Relaxed structures: In6P2As3Sb

One point defect at a time was put into In6P2As3Sb: In vacancy (site 2 of 4); In vacancy (site 4 of 4). The perfect cell has 24 atoms. Its lattice was held, and the atoms relaxed.

In6P2As3Sb (Pmm2), relaxed in r2SCAN+D3(BJ) (our DFT code):
{"group": "Pmm2", "cell": {"a": 4.305, "b": 12.939, "c": 6.063}, "sites": [["As", "1c", 0.5, 0, 0.9974], ["As", "2h", 0.5, 0.3241, 0.0008], ["In", "1a", 0, 0, 0.2501], ["In", "1d", 0.5, 0.5, 0.7828], ["In", "2g", 0, 0.3176, 0.2496], ["In", "2h", 0.5, 0.1631, 0.735], ["P", "2g", 0, 0.1595, 0.5004], ["Sb", "1b", 0, 0.5, 0.4981]]}

In6P2As3Sb (Pmm2), relaxed in LDA (CP2K):
{"group": "Pmm2", "cell": {"a": 4.272, "b": 12.864, "c": 6.032}, "sites": [["As", "1c", 0.5, 0, 0.9974], ["As", "2h", 0.5, 0.3242, 0.0005], ["In", "1a", 0, 0, 0.2501], ["In", "1d", 0.5, 0.5, 0.7833], ["In", "2g", 0, 0.3175, 0.2503], ["In", "2h", 0.5, 0.1629, 0.7349], ["P", "2g", 0, 0.1595, 0.5003], ["Sb", "1b", 0, 0.5, 0.4975]]}

A neutral In vacancy (site 2 of 4) in In6P2As3Sb (Pmm2), 24-atom cell, relaxed in r2SCAN (our DFT code):
{"group": "Amm2", "cell": {"a": 13.01, "b": 8.64, "c": 12.21}, "sites": [["As", "4d", 0, 0.2374, 0.9933], ["As", "8f", 0.3217, 0.2496, 0.001], ["In", "2a", 0, 0, 0.3774], ["In", "4c", 0.3072, 0, 0.8726], ["In", "4c", 0.3144, 0, 0.3752], ["In", "4e", 0.5, 0.249, 0.6053], ["In", "8f", 0.1557, 0.2446, 0.6337], ["P", "4c", 0.1453, 0, 0.7561], ["P", "4c", 0.1582, 0, 0.2482], ["Sb", "2b", 0.5, 0, 0.2526], ["Sb", "2b", 0.5, 0, 0.7551]]}

A neutral In vacancy (site 2 of 4) in In6P2As3Sb (Pmm2), 24-atom cell, relaxed in PBEsol (our DFT code):
{"group": "Amm2", "cell": {"a": 12.956, "b": 8.601, "c": 12.145}, "sites": [["As", "4d", 0, 0.2293, 0.9898], ["As", "8f", 0.3202, 0.2489, 0.0012], ["In", "2a", 0, 0, 0.38], ["In", "4c", 0.3038, 0, 0.8705], ["In", "4c", 0.3132, 0, 0.3752], ["In", "4e", 0.5, 0.249, 0.6038], ["In", "8f", 0.1537, 0.2434, 0.6343], ["P", "4c", 0.1365, 0, 0.7593], ["P", "4c", 0.157, 0, 0.2481], ["Sb", "2b", 0.5, 0, 0.2535], ["Sb", "2b", 0.5, 0, 0.7562]]}

A neutral In vacancy (site 2 of 4) in In6P2As3Sb (Pmm2), 24-atom cell, relaxed in r2SCAN+D3(BJ) (our DFT code):
{"group": "Amm2", "cell": {"a": 12.939, "b": 8.609, "c": 12.125}, "sites": [["As", "4d", 0, 0.2329, 0.9909], ["As", "8f", 0.3211, 0.2495, 0.0012], ["In", "2a", 0, 0, 0.3788], ["In", "4c", 0.3058, 0, 0.8722], ["In", "4c", 0.3142, 0, 0.3753], ["In", "4e", 0.5, 0.2489, 0.6053], ["In", "8f", 0.1546, 0.2446, 0.6337], ["P", "4c", 0.1416, 0, 0.7571], ["P", "4c", 0.1578, 0, 0.2481], ["Sb", "2b", 0.5, 0, 0.2529], ["Sb", "2b", 0.5, 0, 0.7559]]}

A neutral In vacancy (site 2 of 4) in In6P2As3Sb (Pmm2), 24-atom cell, relaxed in LDA (CP2K):
{"group": "Amm2", "cell": {"a": 12.864, "b": 8.545, "c": 12.064}, "sites": [["As", "4d", 0, 0.2266, 0.9887], ["As", "8f", 0.3202, 0.249, 0.0013], ["In", "2a", 0, 0, 0.3808], ["In", "4c", 0.3043, 0, 0.8705], ["In", "4c", 0.314, 0, 0.3751], ["In", "4e", 0.5, 0.249, 0.605], ["In", "8f", 0.1533, 0.2438, 0.634], ["P", "4c", 0.1358, 0, 0.7596], ["P", "4c", 0.157, 0, 0.2484], ["Sb", "2b", 0.5, 0, 0.2529], ["Sb", "2b", 0.5, 0, 0.7558]]}

A neutral In vacancy (site 4 of 4) in In6P2As3Sb (Pmm2), 24-atom cell, relaxed in r2SCAN (our DFT code):
{"group": "Amm2", "cell": {"a": 13.01, "b": 8.64, "c": 12.21}, "sites": [["As", "2a", 0, 0, 0.2531], ["As", "2a", 0, 0, 0.7519], ["As", "4c", 0.326, 0, 0.251], ["As", "4c", 0.3471, 0, 0.7596], ["In", "2b", 0.5, 0, 0.3665], ["In", "4c", 0.1642, 0, 0.3843], ["In", "4c", 0.1717, 0, 0.8765], ["In", "4d", 0, 0.2489, 0.1236], ["In", "8f", 0.3258, 0.2461, 0.6265], ["P", "8f", 0.1632, 0.2483, 0.0017], ["Sb", "4e", 0.5, 0.2051, 0.9838]]}

A neutral In vacancy (site 4 of 4) in In6P2As3Sb (Pmm2), 24-atom cell, relaxed in PBEsol (our DFT code):
{"group": "Amm2", "cell": {"a": 12.956, "b": 8.601, "c": 12.145}, "sites": [["As", "2a", 0, 0, 0.2528], ["As", "2a", 0, 0, 0.7538], ["As", "4c", 0.3274, 0, 0.2501], ["As", "4c", 0.3535, 0, 0.7639], ["In", "2b", 0.5, 0, 0.3696], ["In", "4c", 0.1649, 0, 0.3839], ["In", "4c", 0.174, 0, 0.877], ["In", "4d", 0, 0.25, 0.1231], ["In", "8f", 0.3287, 0.2443, 0.6261], ["P", "8f", 0.1645, 0.249, 0.0024], ["Sb", "4e", 0.5, 0.1973, 0.9779]]}

A neutral In vacancy (site 4 of 4) in In6P2As3Sb (Pmm2), 24-atom cell, relaxed in r2SCAN+D3(BJ) (our DFT code):
{"group": "Amm2", "cell": {"a": 12.939, "b": 8.609, "c": 12.125}, "sites": [["As", "2a", 0, 0, 0.2531], ["As", "2a", 0, 0, 0.7529], ["As", "4c", 0.3264, 0, 0.2504], ["As", "4c", 0.3498, 0, 0.7613], ["In", "2b", 0.5, 0, 0.3674], ["In", "4c", 0.1646, 0, 0.3843], ["In", "4c", 0.1728, 0, 0.877], ["In", "4d", 0, 0.2494, 0.1239], ["In", "8f", 0.3274, 0.2454, 0.6263], ["P", "8f", 0.1639, 0.2486, 0.0021], ["Sb", "4e", 0.5, 0.203, 0.9806]]}

A neutral In vacancy (site 4 of 4) in In6P2As3Sb (Pmm2), 24-atom cell, relaxed in LDA (CP2K):
{"group": "Amm2", "cell": {"a": 12.864, "b": 8.545, "c": 12.064}, "sites": [["As", "2a", 0, 0, 0.2527], ["As", "2a", 0, 0, 0.7539], ["As", "4c", 0.3275, 0, 0.2497], ["As", "4c", 0.3544, 0, 0.7644], ["In", "2b", 0.5, 0, 0.3694], ["In", "4c", 0.1652, 0, 0.3835], ["In", "4c", 0.1742, 0, 0.8767], ["In", "4d", 0, 0.2499, 0.6229], ["In", "8f", 0.3289, 0.2438, 0.6263], ["P", "8f", 0.1647, 0.249, 0.0023], ["Sb", "4e", 0.5, 0.2004, 0.9787]]}
